Relaxed structures: HfTi2VSi8

One point defect at a time was put into HfTi2VSi8: V-on-Si antisite (next to 2 Hf, 2 Si, 2 Ti and 2 V); Si vacancy (next to 2 Hf, 2 Si and 4 Ti). The perfect cell has 36 atoms. Its lattice was held, and the atoms relaxed.

HfTi2VSi8 (P1), relaxed in r2SCAN:
36
Lattice="0.002 -3.5312 -7.1523 -6.8213 5.2969 0.0019 6.8213 5.2969 -0.0019" pbc="T T T"
Si -0.885 -1.766 -6.288
Si -3.378 0 -6.265
Ti 1.454 0.001 -6.272
Ti -5.367 1.766 -6.27
Si -0.885 1.766 -6.288
Si 3.443 1.766 -6.267
Si -3.378 3.532 -6.265
Ti 1.454 3.532 -6.272
Si -0.885 5.297 -6.288
Ti -1.383 0 -4.479
Si -3.358 1.766 -4.492
Si 0.703 1.766 -4.528
Si -6.119 3.531 -4.526
Ti -1.383 3.531 -4.479
Si 3.463 3.531 -4.493
Si -3.358 5.297 -4.492
Si 0.703 5.297 -4.528
Ti -1.384 7.063 -4.479
Hf 1.422 0 -2.676
Si -0.843 1.765 -2.653
Si 3.514 1.765 -2.671
Si -3.307 3.531 -2.669
Hf 1.422 3.531 -2.676
Si 5.978 3.531 -2.655
Si -0.843 5.297 -2.653
Si 3.514 5.297 -2.671
Hf 1.422 7.062 -2.676
V -1.444 3.531 -0.88
Si 3.475 3.531 -0.874
Si -3.346 5.297 -0.872
V 5.377 5.297 -0.882
V -1.444 7.062 -0.88
Si 3.475 7.062 -0.874
Si 0.736 1.766 -0.837
Si 0.736 5.297 -0.837
Si 0.736 8.828 -0.837

HfTi2VSi8 (P1), relaxed in PBEsol:
36
Lattice="0.0016 -3.5254 -7.1396 -6.7291 5.288 0.0015 6.7291 5.288 -0.0015" pbc="T T T"
Si -0.891 -1.763 -6.278
Si -3.338 0 -6.253
Ti 1.418 0.001 -6.26
Ti -5.311 1.763 -6.259
Si -0.891 1.762 -6.278
Si 3.391 1.763 -6.255
Si -3.338 3.526 -6.253
Ti 1.418 3.526 -6.26
Si -0.891 5.288 -6.278
Ti -1.357 0 -4.474
Si -3.316 1.763 -4.485
Si 0.723 1.763 -4.522
Si -6.007 3.525 -4.521
Ti -1.357 3.525 -4.474
Si 3.413 3.526 -4.486
Si -3.316 5.288 -4.485
Si 0.723 5.288 -4.522
Ti -1.357 7.051 -4.474
Hf 1.39 0 -2.67
Si 3.467 1.762 -2.667
Si -3.262 3.525 -2.665
Hf 1.39 3.525 -2.67
Si 3.467 5.288 -2.667
Hf 1.39 7.05 -2.67
Si -0.853 1.763 -2.648
Si 5.876 3.525 -2.649
Si -0.853 5.288 -2.648
V -1.413 3.525 -0.876
Si 3.424 3.525 -0.871
Si -3.305 5.288 -0.869
V 5.317 5.288 -0.877
V -1.413 7.05 -0.876
Si 3.424 7.051 -0.871
Si 0.755 1.763 -0.834
Si 0.755 5.288 -0.834
Si 0.755 8.813 -0.834

A neutral V-on-Si antisite (next to 2 Hf, 2 Si, 2 Ti and 2 V) in HfTi2VSi8 (P1), 36-atom cell, relaxed in r2SCAN:
36
Lattice="0.002 -3.5312 -7.1523 -6.8213 5.2969 0.0019 6.8213 5.2969 -0.0019" pbc="T T T"
Si -0.634 1.763 -6.474
Si -0.931 -1.77 -6.28
Si -3.392 0.009 -6.273
Ti -5.4 1.767 -6.289
Si 3.389 1.762 -6.262
Si -3.375 3.525 -6.272
Si -0.944 5.298 -6.279
Ti 1.408 -0.075 -6.203
Ti 1.398 3.606 -6.194
Ti -1.4 0.011 -4.504
Si 0.651 1.732 -4.53
Si -3.36 1.769 -4.499
Si -6.163 3.53 -4.529
Ti -1.381 3.524 -4.485
Si 3.456 3.541 -4.493
Si -3.365 5.284 -4.484
Si 0.634 5.332 -4.529
Ti -1.41 7.058 -4.464
Hf 1.398 -0.002 -2.66
Si -0.891 1.762 -2.668
Si 3.499 1.761 -2.663
Si -3.306 3.531 -2.665
Hf 1.384 3.471 -2.75
Si 5.933 3.54 -2.671
Si 3.454 5.302 -2.655
Hf 1.393 7.125 -2.739
Si -0.631 5.298 -2.471
V -1.46 3.49 -0.881
Si 3.418 3.548 -0.879
Si -3.324 5.297 -0.874
V 5.368 5.297 -0.886
Si 3.418 7.045 -0.868
V -1.46 7.102 -0.883
Si 0.662 1.778 -0.843
V 1.344 5.298 -0.804
Si 0.657 8.817 -0.84

A neutral V-on-Si antisite (next to 2 Hf, 2 Si, 2 Ti and 2 V) in HfTi2VSi8 (P1), 36-atom cell, relaxed in PBEsol:
36
Lattice="0.0016 -3.5254 -7.1396 -6.7291 5.288 0.0015 6.7291 5.288 -0.0015" pbc="T T T"
Si -0.653 1.761 -6.447
Si -0.927 -1.768 -6.267
Si -3.351 0.01 -6.262
Ti -5.339 1.765 -6.279
Si -3.335 3.519 -6.262
Si -0.942 5.29 -6.269
Ti 1.375 -0.073 -6.198
Si 3.337 1.758 -6.249
Ti 1.365 3.598 -6.191
Ti -1.373 0.012 -4.5
Si 0.68 1.731 -4.522
Si -3.32 1.767 -4.492
Si -6.041 3.522 -4.522
Ti -1.353 3.519 -4.481
Si 3.403 3.535 -4.487
Si -3.325 5.274 -4.478
Si 0.664 5.323 -4.525
Ti -1.383 7.045 -4.458
Hf 1.369 -0.003 -2.654
Si -0.895 1.758 -2.661
Si 3.452 1.757 -2.66
Si -3.261 3.524 -2.659
Hf 1.354 3.47 -2.739
Si 5.837 3.535 -2.666
Si 3.408 5.294 -2.653
Hf 1.361 7.108 -2.726
Si -0.653 5.288 -2.481
V -1.428 3.485 -0.876
Si 3.365 3.538 -0.876
Si -3.282 5.288 -0.872
V 5.305 5.289 -0.88
Si 3.365 7.038 -0.864
V -1.428 7.089 -0.88
Si 0.687 1.772 -0.84
V 1.313 5.288 -0.802
Si 0.681 8.806 -0.836

A neutral Si vacancy (next to 2 Hf, 2 Si and 4 Ti) in HfTi2VSi8 (P1), 36-atom cell, relaxed in r2SCAN:
35
Lattice="0.002 -3.5312 -7.1523 -6.8213 5.2969 0.0019 6.8213 5.2969 -0.0019" pbc="T T T"
Si -0.883 -1.759 -6.318
Si -3.424 -0.001 -6.262
Ti 1.416 0.008 -6.266
Ti -5.394 1.795 -6.304
Si -0.928 1.766 -6.306
Si 3.444 1.759 -6.27
Si -3.374 3.542 -6.266
Ti 1.424 3.497 -6.317
Si -0.497 5.293 -6.009
Ti -1.396 -0.003 -4.488
Si -3.413 1.741 -4.498
Si 0.672 1.802 -4.533
Si -6.145 3.493 -4.526
Ti -1.426 3.49 -4.475
Si 3.409 3.555 -4.505
Si -3.344 5.299 -4.492
Ti -1.424 7.107 -4.483
Si -0.669 5.304 -2.802
Hf 1.4 -0.008 -2.685
Si 3.502 1.766 -2.672
Si -3.325 3.528 -2.671
Hf 1.394 3.528 -2.668
Si 3.476 5.297 -2.691
Hf 1.391 7.072 -2.652
Si -0.851 1.752 -2.629
Si 5.945 3.533 -2.629
V -1.44 3.534 -0.889
Si 3.492 3.536 -0.872
Si -3.337 5.299 -0.883
V 5.393 5.294 -0.875
V -1.429 7.062 -0.877
Si 3.472 7.057 -0.881
Si 0.78 1.772 -0.843
Si 0.689 5.287 -0.848
Si 0.704 8.832 -0.827

A neutral Si vacancy (next to 2 Hf, 2 Si and 4 Ti) in HfTi2VSi8 (P1), 36-atom cell, relaxed in PBEsol:
35
Lattice="0.0016 -3.5254 -7.1396 -6.7291 5.288 0.0015 6.7291 5.288 -0.0015" pbc="T T T"
Si -0.884 -1.755 -6.306
Si -3.382 0 -6.251
Ti 1.385 0.008 -6.251
Ti -5.335 1.787 -6.288
Si -0.924 1.762 -6.294
Si 3.39 1.757 -6.255
Si -3.336 3.535 -6.252
Ti 1.391 3.496 -6.296
Si -0.539 5.284 -6.031
Ti -1.362 -0.004 -4.483
Si -3.369 1.737 -4.492
Si 0.696 1.799 -4.525
Si -6.028 3.489 -4.521
Ti -1.399 3.483 -4.47
Si 3.361 3.55 -4.497
Si -3.3 5.29 -4.484
Ti -1.397 7.097 -4.479
Si -0.693 5.296 -2.787
Hf 1.369 -0.006 -2.682
Si 3.454 1.766 -2.669
Si -3.281 3.521 -2.669
Hf 1.363 3.528 -2.667
Si 3.433 5.286 -2.684
Hf 1.36 7.052 -2.656
Si -0.857 1.748 -2.624
Si 5.853 3.527 -2.624
V -1.412 3.532 -0.888
Si 3.437 3.529 -0.866
Si -3.297 5.292 -0.881
V 5.33 5.276 -0.861
Si 3.417 7.044 -0.877
V -1.401 7.056 -0.868
Si 0.803 1.771 -0.841
Si 0.718 5.28 -0.844
Si 0.742 8.814 -0.828
